Trigonal NaYF2Cl2 from first principles

The starting structure is that of CaF2 (Fm-3m), with half of the F replaced by Cl and Ca replaced by equal parts of Na and Y in one ordered arrangement.

Method
The geometry is from PBE (our DFT code, 420 eV cutoff) under symmetry constraints. Single-point runs followed with the hybrid PBE0@PBE (GPAW). Values from the machine-learned potential PET-MAD-S 1.6 follow a separate relaxation.

Computing times, on virtual CPUs of a shared Intel Xeon (Granite Rapids) server
Method | k-points | One run
PBE (our DFT code) | 7×7×7 | 47 s on 1 CPU
r2SCAN (VASP) | 7×7×7 | not given
PBE0@PBE (GPAW) | 4×4×4 | not given
PET-MAD-S 1.6 | n/a | under 1 s on 1 CPU
One run is the wall time to compute the 6-atom cell from scratch, at fixed geometry with those k-points, plus any analysis of its bands, orbitals and charges, which differs between methods.

A machine-learned potential finds that this structure, once disturbed, distorts and gains at least 137 meV per atom. In PBE, the conduction edge lies off the points of symmetry and was only roughly located, which at times puts the electron mass 10% or more off.

Properties
Property | Method and value
Band gap (eV) | PBE gives 5.62, PBE0@PBE gives 8.14
Formation energy (eV/atom) | PBE gives −2.760, PET-MAD-S 1.6 gives −3.042
Volume per atom (Å³) | PBE gives 21.01, PET-MAD-S 1.6 gives 20.29
Harmonic-mean electron mass (m_e) | PBE gives 1.227
Mean electronic permittivity | PBE gives 2.63
Highest TO phonon at Γ (cm⁻¹) | PBE gives 415, PET-MAD-S 1.6 gives 417

In PBE the gap is indirect; the valence edge is mainly Cl p; the conduction edge is mainly Y d.

Stability
At 0 K, PBE finds a vibration that is very soft or unstable.

Structure
The crystal is trigonal (R3m). Its primitive cell in extended XYZ format, in Å:
6
Lattice="2.2371 3.8748 0 -2.2371 3.8748 0 0 -2.5832 7.2713" pbc="T T T"
F 0 2.583 6.91
F 0 0 2.178
Na 0 2.583 3.563
Cl 0 5.166 4.661
Cl 0 2.583 0.786
Y 0 0 0.08

Na has 4 Cl at 2.78 to 2.81 Å; Y has 4 Cl at 2.68 to 2.69 and 4 F at 2.10 to 2.62 Å.